Relaxed structures: SnSi3

One point defect at a time was put into SnSi3: Sn-on-Si antisite (site 2 of 3); Sn vacancy; Sn interstitial. The perfect cell has 32 atoms. Its lattice was held, and the atoms relaxed.

SnSi3 (C2/m), relaxed in r2SCAN (VASP):
{"group": "C2/m", "cell": {"a": 15.105, "b": 3.974, "c": 6.999, "beta": 117.53}, "sites": [["Si", "4i", 0.0164, 0.5, 0.1845], ["Si", "4i", 0.0372, 0, 0.7012], ["Si", "4i", 0.2182, 0, 0.8968], ["Sn", "4i", 0.206, 0.5, 0.3576]]}

SnSi3 (C2/m), relaxed in PBEsol (VASP):
{"group": "C2/m", "cell": {"a": 15.105, "b": 3.915, "c": 7.033, "beta": 117.65}, "sites": [["Si", "4i", 0.0144, 0.5, 0.1819], ["Si", "4i", 0.0372, 0, 0.6988], ["Si", "4i", 0.2177, 0, 0.896], ["Sn", "4i", 0.204, 0.5, 0.3528]]}

A neutral Sn-on-Si antisite (site 2 of 3) in SnSi3 (C2/m), 32-atom cell, relaxed in r2SCAN (VASP):
32
Lattice="0 -7.9473 0 3.2525 3.9737 -6.1974 11.8695 3.9737 6.2089" pbc="T T T"
Si 2.586 -3.976 -3.873
Si 2.586 0.002 -3.873
Si 5.997 -1.987 -3.332
Si 6.017 1.987 -3.301
Si 4.783 -3.977 -2.839
Si 4.783 0.003 -2.839
Si 8.207 -1.987 -2.314
Si 8.201 1.987 -2.283
Si 0.726 -5.96 -0.967
Sn 0.779 -1.987 -0.941
Si 8.299 -0.004 -0.936
Si 8.299 3.977 -0.936
Sn 4.658 -4.038 -0.321
Sn 4.658 0.064 -0.321
Sn 12.183 1.987 -0.344
Sn 12.179 5.96 -0.319
Sn 2.897 -5.96 0.346
Sn 10.494 0.003 0.315
Sn 10.494 3.971 0.315
Sn 3.122 -1.987 0.426
Si 14.372 1.987 0.947
Si 6.842 -3.99 0.959
Si 6.842 0.016 0.959
Si 14.304 5.96 1.059
Si 6.88 -1.987 2.317
Si 6.936 1.987 2.341
Si 10.306 -0.019 2.824
Si 10.306 3.993 2.824
Si 9.076 -1.987 3.333
Si 9.134 1.987 3.362
Si 12.503 -0.107 3.799
Si 12.503 4.08 3.799

A neutral Sn-on-Si antisite (site 2 of 3) in SnSi3 (C2/m), 32-atom cell, relaxed in PBEsol (VASP):
32
Lattice="0 -7.8298 0 3.2696 3.9149 -6.2273 11.8566 3.9149 6.1993" pbc="T T T"
Si 2.595 -3.908 -3.877
Si 2.595 -0.007 -3.877
Si 6.05 1.957 -3.377
Si 6.006 -1.957 -3.32
Si 4.791 -3.936 -2.865
Si 4.791 0.021 -2.865
Si 8.226 -1.957 -2.353
Si 8.209 1.957 -2.328
Si 0.695 -5.872 -0.984
Si 8.271 -0.004 -0.968
Si 8.271 3.919 -0.968
Sn 0.77 -1.957 -0.944
Sn 12.222 1.957 -0.386
Sn 4.706 -4.047 -0.341
Sn 4.706 0.132 -0.341
Sn 12.209 5.872 -0.348
Sn 10.461 0.01 0.289
Sn 10.461 3.904 0.289
Sn 2.825 -5.872 0.383
Sn 3.146 -1.957 0.369
Si 14.398 1.957 0.918
Si 6.874 -3.933 0.963
Si 6.874 0.019 0.963
Si 14.329 5.872 1.036
Si 6.852 -1.957 2.327
Si 6.927 1.957 2.357
Si 10.298 -0.019 2.802
Si 10.298 3.933 2.802
Si 9.054 -1.957 3.317
Si 9.12 1.957 3.358
Si 12.495 -0.105 3.759
Si 12.495 4.02 3.759

A neutral Sn vacancy in SnSi3 (C2/m), 32-atom cell, relaxed in r2SCAN (VASP):
31
Lattice="0 -7.9473 0 3.2525 3.9737 -6.1974 11.8695 3.9737 6.2089" pbc="T T T"
Si 2.635 -3.986 -3.922
Si 2.627 -0.035 -3.937
Si 5.999 1.993 -3.366
Si 6.007 -1.965 -3.227
Si 4.794 -3.978 -2.832
Si 4.764 0.03 -2.801
Si 8.163 2.001 -2.282
Si 8.178 -1.963 -2.215
Si 0.782 -2.02 -0.986
Si 1.115 -6.037 -0.92
Si 8.197 0.045 -0.865
Si 8.243 3.97 -0.88
Sn 12.34 1.962 -0.382
Sn 12.147 5.979 -0.288
Sn 4.412 -4.347 -0.25
Sn 4.221 0.586 -0.239
Sn 3.016 -1.95 0.29
Sn 10.501 3.879 0.336
Sn 10.457 0.091 0.367
Si 6.598 0.076 0.947
Si 14.593 1.954 0.879
Si 14.413 5.941 0.913
Si 6.702 -3.979 0.971
Si 6.811 -1.95 2.295
Si 6.883 2.004 2.378
Si 10.359 -0.003 2.9
Si 10.338 3.955 2.865
Si 9.077 -1.989 3.273
Si 9.1 1.979 3.379
Si 12.601 -0.082 3.912
Si 12.564 3.967 3.874

A neutral Sn vacancy in SnSi3 (C2/m), 32-atom cell, relaxed in PBEsol (VASP):
31
Lattice="0 -7.8298 0 3.2696 3.9149 -6.2273 11.8566 3.9149 6.1993" pbc="T T T"
Si 2.645 -0.057 -3.954
Si 2.667 -3.951 -3.926
Si 6.049 -1.916 -3.373
Si 5.988 1.956 -3.37
Si 4.824 -3.893 -2.844
Si 4.755 0.017 -2.763
Si 8.194 -1.924 -2.267
Si 8.162 1.973 -2.322
Si 0.773 -2.02 -0.995
Si 1.204 -6.015 -0.907
Si 8.144 0.048 -0.886
Si 8.257 3.917 -0.913
Sn 12.431 1.868 -0.468
Sn 4.47 -4.197 -0.263
Sn 12.122 5.935 -0.283
Sn 4.051 0.708 -0.225
Sn 2.986 -1.892 0.312
Sn 10.528 3.743 0.282
Sn 10.392 0.161 0.384
Si 14.658 1.894 0.845
Si 6.511 0.097 0.909
Si 14.417 5.835 0.875
Si 6.743 -3.905 0.964
Si 6.786 -1.893 2.279
Si 6.881 1.972 2.374
Si 10.341 3.871 2.819
Si 10.381 -0.007 2.926
Si 9.063 -1.973 3.211
Si 9.084 1.942 3.407
Si 12.557 3.877 3.83
Si 12.637 -0.131 3.905

A neutral Sn interstitial in SnSi3 (C2/m), 32-atom cell, relaxed in r2SCAN (VASP):
33
Lattice="0 -7.9473 0 3.2525 3.9737 -6.1974 11.8695 3.9737 6.2089" pbc="T T T"
Sn 5.148 0.239 -4.762
Si 2.559 -4.022 -3.785
Si 2.36 -0.132 -3.745
Si 6.246 2.143 -3.307
Si 5.948 -2.104 -3.174
Si 4.752 -4.059 -2.742
Si 4.12 -0.819 -2.303
Si 8.36 2.026 -2.283
Si 8.192 -1.984 -2.238
Sn 5.358 1.034 -1.013
Si 0.694 -6.019 -0.855
Si 8.378 0.018 -0.9
Si 8.286 3.977 -0.878
Si 0.771 -1.99 -0.766
Sn 12.142 1.955 -0.32
Sn 4.479 -3.931 -0.154
Sn 12.225 5.858 -0.249
Sn 3.215 -1.348 0.113
Sn 2.911 -6.42 0.416
Sn 10.546 -0.084 0.416
Sn 10.453 3.931 0.452
Si 6.797 0.033 0.908
Si 6.786 -3.988 0.995
Si 14.306 1.92 1.018
Si 14.377 5.879 1.116
Si 6.926 -1.951 2.286
Si 6.873 1.959 2.355
Si 10.353 0.009 2.937
Si 10.21 3.959 2.958
Si 9.075 -1.952 3.36
Si 9.043 1.951 3.42
Si 12.531 -0.007 4.043
Si 12.325 3.918 4.013

A neutral Sn interstitial in SnSi3 (C2/m), 32-atom cell, relaxed in PBEsol (VASP):
33
Lattice="0 -7.8298 0 3.2696 3.9149 -6.2273 11.8566 3.9149 6.1993" pbc="T T T"
Sn 5.08 0.198 -4.779
Si 2.581 -3.898 -3.777
Si 2.336 -0.084 -3.746
Si 6.272 2.093 -3.357
Si 5.983 -2.03 -3.227
Si 4.783 -3.983 -2.775
Si 8.207 -1.948 -2.28
Si 4.043 -0.935 -2.315
Si 8.383 1.965 -2.315
Sn 5.355 0.961 -1.101
Si 0.694 -5.883 -0.851
Si 8.365 0.005 -0.9
Si 8.261 3.907 -0.923
Si 0.817 -1.911 -0.734
Sn 12.132 1.967 -0.327
Sn 12.318 5.725 -0.342
Sn 4.481 -3.913 -0.189
Sn 3.279 -1.333 0.191
Sn 2.921 -6.329 0.389
Sn 10.564 -0.144 0.373
Sn 10.403 3.937 0.458
Si 6.757 0.002 0.884
Si 6.789 -3.958 0.966
Si 14.319 1.943 0.985
Si 14.416 5.841 1.106
Si 6.916 -1.946 2.277
Si 6.845 1.903 2.337
Si 10.39 -0.002 2.902
Si 10.189 3.914 2.976
Si 9.033 1.895 3.349
Si 9.05 -1.899 3.374
Si 12.551 0.046 4.038
Si 12.313 3.894 4.011
